Relaxed structures: Sn2GeSiO8

One point defect at a time was put into Sn2GeSiO8: O vacancy (site 1 of 4); O interstitial; F interstitial. The perfect cell has 36 atoms. Its lattice was held, and the atoms relaxed.

A neutral O vacancy (site 1 of 4) in Sn2GeSiO8 (Imm2), 36-atom cell, relaxed in HSE06:
35
Lattice="0 6.4187 0 -4.6707 0 -4.4448 -3.8236 3.2094 8.6945" pbc="T T T"
O -3.85 6.419 -3.513
Sn -2.352 6.419 -2.218
Sn -3.385 3.209 -1.175
O -3.588 1.167 -1.043
O -3.588 5.251 -1.043
O -5.379 3.209 -0.855
O -1.006 6.419 -0.744
Si -4.236 6.419 0.094
O -3.582 3.209 0.834
O -5.34 5.225 0.83
O -5.34 7.613 0.83
O -0.919 2.014 0.951
Ge -5.422 3.209 0.986
O -0.919 4.405 0.951
Ge -1.031 6.419 1.128
O -3.001 6.419 1.192
Sn -2.082 3.209 2.142
Sn -6.395 6.419 2.147
O -5.485 3.209 2.85
Sn -7.495 3.209 3.175
O -7.589 5.231 3.306
Sn -2.832 6.419 3.288
O -7.589 7.606 3.306
O -3.206 2.024 3.36
O -3.206 4.395 3.36
O -4.956 6.419 3.513
Si -4.039 3.209 4.351
O -5.012 4.414 5.274
Ge -5.086 6.419 5.345
O -3.242 6.419 5.279
O -5.012 8.424 5.274
O -6.988 6.419 5.51
O -2.663 3.209 5.574
O -5.171 6.419 7.288
Si -3.85 6.419 8.647

A neutral O vacancy (site 1 of 4) in Sn2GeSiO8 (Imm2), 36-atom cell, relaxed in PBEsol:
35
Lattice="0 6.4374 0 -4.6867 0 -4.4599 -3.86 3.2187 8.7486" pbc="T T T"
O -3.862 6.437 -3.532
Sn -2.362 6.437 -2.228
Sn -3.397 3.219 -1.174
O -3.614 1.169 -1.044
O -3.614 5.268 -1.044
O -5.405 3.219 -0.853
O -1.01 6.437 -0.753
Si -4.258 6.437 0.103
O -3.604 3.219 0.845
O -5.37 5.239 0.843
O -5.37 7.636 0.843
O -0.927 2.018 0.955
Ge -5.456 3.219 1
O -0.927 4.419 0.955
Ge -1.04 6.437 1.125
O -3.012 6.437 1.212
Sn -2.099 3.219 2.158
Sn -6.425 6.437 2.179
O -5.506 3.219 2.894
Sn -7.54 3.219 3.197
O -7.633 5.246 3.344
Sn -2.826 6.437 3.331
O -7.633 7.628 3.344
O -3.238 2.028 3.378
O -3.238 4.409 3.378
O -4.975 6.437 3.545
Si -4.095 3.219 4.355
O -5.051 4.428 5.307
O -3.266 6.437 5.326
O -5.051 8.447 5.307
Ge -5.121 6.437 5.388
O -7.058 6.437 5.545
O -2.684 3.219 5.606
O -5.215 6.437 7.33
Si -3.858 6.437 8.73

A neutral O vacancy (site 1 of 4) in Sn2GeSiO8 (Imm2), 36-atom cell, relaxed in r2SCAN:
35
Lattice="0 6.4245 0 -4.673 0 -4.4469 -3.8464 3.2122 8.7206" pbc="T T T"
O -3.848 6.424 -3.517
Sn -2.352 6.424 -2.218
Sn -3.39 3.212 -1.171
O -3.597 1.169 -1.037
O -3.597 5.256 -1.037
O -5.391 3.212 -0.85
O -1.008 6.424 -0.744
Si -4.242 6.424 0.103
O -3.593 3.212 0.844
O -5.351 5.227 0.842
O -5.351 7.622 0.842
O -0.923 2.014 0.952
Ge -5.437 3.212 0.996
O -0.923 4.41 0.952
Ge -1.031 6.424 1.133
O -3.008 6.424 1.204
Sn -2.091 3.212 2.15
Sn -6.411 6.424 2.165
O -5.492 3.212 2.877
Sn -7.517 3.212 3.191
O -7.611 5.234 3.328
Sn -2.834 6.424 3.307
O -7.611 7.615 3.328
O -3.223 2.024 3.369
O -3.223 4.401 3.369
O -4.97 6.424 3.531
Si -4.07 3.212 4.349
O -5.033 4.42 5.291
O -3.258 6.424 5.302
O -5.033 8.429 5.291
Ge -5.105 6.424 5.367
O -7.028 6.424 5.527
O -2.676 3.212 5.587
O -5.197 6.424 7.307
Si -3.852 6.424 8.691

A neutral O interstitial in Sn2GeSiO8 (Imm2), 36-atom cell, relaxed in HSE06:
37
Lattice="0 6.4187 0 -4.6707 0 -4.4448 -3.8236 3.2094 8.6945" pbc="T T T"
O -3.841 6.347 -3.606
O -5.675 5.636 -1.952
Sn -3.327 3.217 -1.127
O -3.424 1.185 -0.996
O -5.733 6.654 -0.959
O -3.428 5.246 -0.943
O -0.951 6.371 -0.897
O -5.317 3.158 -0.821
Si -4.252 6.456 0.082
O -0.954 4.254 0.753
O -3.514 3.187 0.877
Ge -1.024 6.434 0.868
O -0.902 1.881 0.978
Ge -5.343 3.187 1.031
O -5.19 5.175 1.006
O -5.197 7.646 1.065
O -2.904 6.473 1.216
Sn -6.45 6.36 2.068
Sn -2 3.226 2.171
O -5.416 3.195 2.936
Sn -7.439 3.135 3.106
Sn -3.154 6.407 3.237
O -3.191 2.012 3.349
O -7.58 5.164 3.287
O -7.581 7.543 3.255
O -3.202 4.384 3.362
O -5.114 6.389 3.555
Si -4.145 3.183 4.24
Si -8.46 6.343 4.195
O -5.018 4.381 5.249
O -3.293 6.383 5.234
O -5.011 8.392 5.259
Ge -5.138 6.371 5.379
O -7.041 6.391 5.518
O -2.551 3.195 5.571
Sn -6.209 9.608 6.416
O -5.157 6.323 7.23

A neutral O interstitial in Sn2GeSiO8 (Imm2), 36-atom cell, relaxed in PBEsol:
37
Lattice="0 6.4374 0 -4.6867 0 -4.4599 -3.86 3.2187 8.7486" pbc="T T T"
O -3.857 6.356 -3.62
O -5.694 5.625 -1.957
Sn -3.342 3.229 -1.128
O -3.442 1.189 -0.995
O -5.76 6.682 -0.951
O -3.44 5.265 -0.933
O -0.952 6.397 -0.906
O -5.343 3.163 -0.813
Si -4.276 6.477 0.089
O -0.972 4.277 0.748
O -3.534 3.191 0.887
Ge -1.035 6.443 0.874
O -0.901 1.894 0.984
O -5.211 5.19 1.025
Ge -5.374 3.2 1.05
O -5.229 7.668 1.077
O -2.922 6.505 1.228
Sn -6.488 6.376 2.092
Sn -2.015 3.234 2.186
O -5.449 3.202 2.96
Sn -7.48 3.143 3.136
O -7.622 5.178 3.324
Sn -3.172 6.423 3.259
O -7.633 7.562 3.286
O -3.212 2.017 3.376
O -3.226 4.394 3.386
O -5.146 6.414 3.582
Si -8.516 6.358 4.235
Si -4.157 3.192 4.288
O -5.054 4.396 5.284
O -3.321 6.399 5.268
O -5.043 8.415 5.301
Ge -5.177 6.393 5.419
O -2.594 3.209 5.596
O -7.094 6.416 5.558
Sn -6.256 9.64 6.461
O -5.194 6.335 7.285

A neutral O interstitial in Sn2GeSiO8 (Imm2), 36-atom cell, relaxed in r2SCAN:
37
Lattice="0 6.4245 0 -4.673 0 -4.4469 -3.8464 3.2122 8.7206" pbc="T T T"
O -3.846 6.346 -3.606
O -5.69 5.628 -1.948
Sn -3.332 3.223 -1.125
O -3.428 1.19 -0.992
O -3.435 5.253 -0.938
O -0.953 6.378 -0.898
O -5.74 6.683 -0.944
O -5.328 3.159 -0.813
Si -4.259 6.465 0.086
O -0.961 4.26 0.753
O -3.524 3.192 0.885
Ge -1.03 6.434 0.872
O -0.904 1.881 0.982
Ge -5.357 3.193 1.043
O -5.204 5.179 1.013
O -5.209 7.657 1.078
O -2.915 6.482 1.219
Sn -6.465 6.367 2.086
Sn -2.009 3.221 2.179
O -5.432 3.198 2.951
Sn -7.46 3.139 3.126
Sn -3.157 6.406 3.25
O -7.601 5.168 3.311
O -7.604 7.551 3.275
O -3.206 2.008 3.362
O -3.215 4.384 3.376
O -5.127 6.394 3.57
Si -8.483 6.35 4.219
Si -4.152 3.184 4.263
O -5.036 4.387 5.269
O -3.307 6.386 5.253
O -5.029 8.396 5.281
Ge -5.155 6.378 5.399
O -7.068 6.399 5.538
O -2.576 3.198 5.582
Sn -6.233 9.619 6.441
O -5.176 6.328 7.257

A neutral F interstitial in Sn2GeSiO8 (Imm2), 36-atom cell, spin-polarized, relaxed in HSE06:
37
Lattice="0 6.4187 0 -4.6707 0 -4.4448 -3.8236 3.2094 8.6945" pbc="T T T"
O -3.817 6.42 -3.419
Sn -2.278 0.113 -2.108
O -5.714 6.683 -1.297
Sn -3.283 3.295 -1.027
O -3.481 5.309 -0.964
O -3.462 1.253 -0.919
O -5.306 3.193 -0.747
O -0.927 0.074 -0.633
O -1.236 3.973 -0.21
Si -4.415 6.497 -0.074
O -5.245 5.246 0.914
O -3.534 3.244 0.976
O -5.24 7.659 1.01
O -0.784 2.066 1.141
Ge -5.383 3.17 1.076
Ge -0.963 6.651 1.22
O -2.815 6.54 1.307
F -0.944 4.779 1.759
Sn -6.429 6.389 2.069
Sn -2.058 3.135 2.298
O -5.417 3.191 2.973
Sn -7.443 3.166 3.254
Sn -3.059 6.372 3.282
O -7.472 7.583 3.293
O -3.177 4.37 3.434
O -7.532 5.205 3.353
O -3.227 1.993 3.474
O -5.067 6.387 3.537
Si -4.155 3.19 4.303
Si -8.276 6.367 4.308
O -5.032 4.331 5.205
O -3.288 6.392 5.264
Ge -5.146 6.509 5.318
O -5.025 8.382 5.378
O -7.127 6.581 5.537
O -2.578 3.224 5.682
O -5.298 5.911 6.974

A neutral F interstitial in Sn2GeSiO8 (Imm2), 36-atom cell, spin-polarized, relaxed in PBEsol:
37
Lattice="0 6.4374 0 -4.6867 0 -4.4599 -3.86 3.2187 8.7486" pbc="T T T"
O -3.829 6.433 -3.429
Sn -2.288 0.115 -2.113
O -5.742 6.709 -1.299
Sn -3.274 3.308 -1.014
O -3.506 5.329 -0.962
O -3.478 1.26 -0.912
O -5.323 3.205 -0.74
O -0.929 0.073 -0.632
O -1.265 3.981 -0.235
Si -4.428 6.517 -0.053
O -5.282 5.258 0.928
O -3.553 3.261 0.994
O -5.273 7.682 1.022
O -0.781 2.075 1.148
Ge -5.415 3.194 1.094
Ge -0.971 6.666 1.229
O -2.849 6.554 1.308
F -0.926 4.78 1.762
Sn -6.474 6.414 2.092
Sn -2.068 3.137 2.315
O -5.456 3.206 2.987
Sn -7.48 3.185 3.29
Sn -3.079 6.388 3.303
O -7.53 7.611 3.326
O -7.579 5.229 3.394
O -3.246 1.994 3.503
O -3.191 4.379 3.464
O -5.098 6.413 3.556
Si -8.346 6.401 4.348
Si -4.133 3.197 4.385
O -5.086 4.35 5.224
O -3.322 6.401 5.296
Ge -5.195 6.522 5.348
O -5.053 8.41 5.426
O -7.17 6.613 5.586
O -2.646 3.236 5.701
O -5.323 5.868 7.01

A neutral F interstitial in Sn2GeSiO8 (Imm2), 36-atom cell, spin-polarized, relaxed in r2SCAN:
37
Lattice="0 6.4245 0 -4.673 0 -4.4469 -3.8464 3.2122 8.7206" pbc="T T T"
O -3.819 6.423 -3.419
Sn -2.28 0.115 -2.108
O -5.723 6.692 -1.291
Sn -3.273 3.301 -1.016
O -3.492 5.316 -0.96
O -3.468 1.258 -0.911
O -5.311 3.199 -0.739
O -0.929 0.072 -0.63
O -1.247 3.973 -0.218
Si -4.418 6.505 -0.062
O -5.26 5.248 0.927
O -3.542 3.251 0.99
O -5.254 7.668 1.021
O -0.785 2.066 1.143
Ge -5.396 3.18 1.087
Ge -0.967 6.654 1.225
O -2.831 6.542 1.308
F -0.941 4.782 1.761
Sn -6.449 6.397 2.085
Sn -2.061 3.137 2.309
O -5.432 3.193 2.987
Sn -7.462 3.173 3.274
Sn -3.071 6.379 3.294
O -7.502 7.593 3.312
O -3.186 4.375 3.448
O -7.554 5.213 3.38
O -3.237 1.992 3.49
O -5.085 6.398 3.551
Si -4.157 3.193 4.329
Si -8.306 6.378 4.332
O -5.057 4.335 5.214
O -3.307 6.392 5.282
Ge -5.168 6.513 5.336
O -5.042 8.387 5.405
O -7.154 6.595 5.565
O -2.606 3.229 5.692
O -5.314 5.883 6.988
